Relaxed structures: Zn2SeTe

In Zn2SeTe, one Te atom in 8 was replaced by P, Sb or Bi. All runs used one cell of 32 atoms, in which the atoms and the lattice relaxed.

P substituting for Te in Zn2SeTe (P-4m2), 1 in 8, relaxed in PBEsol (VASP):
{"group": "I-42m", "cell": {"a": 11.63, "c": 11.592}, "sites": [["P", "2b", 0, 0, 0.5], ["Se", "16j", 0.0011, 0.2474, 0.2537], ["Te", "2a", 0, 0, 0], ["Te", "4c", 0, 0.5, 0], ["Te", "8i", 0.248, 0.248, 0.4985], ["Zn", "8i", 0.1116, 0.1116, 0.381], ["Zn", "8i", 0.126, 0.126, 0.8638], ["Zn", "16j", 0.1251, 0.3729, 0.1361]]}
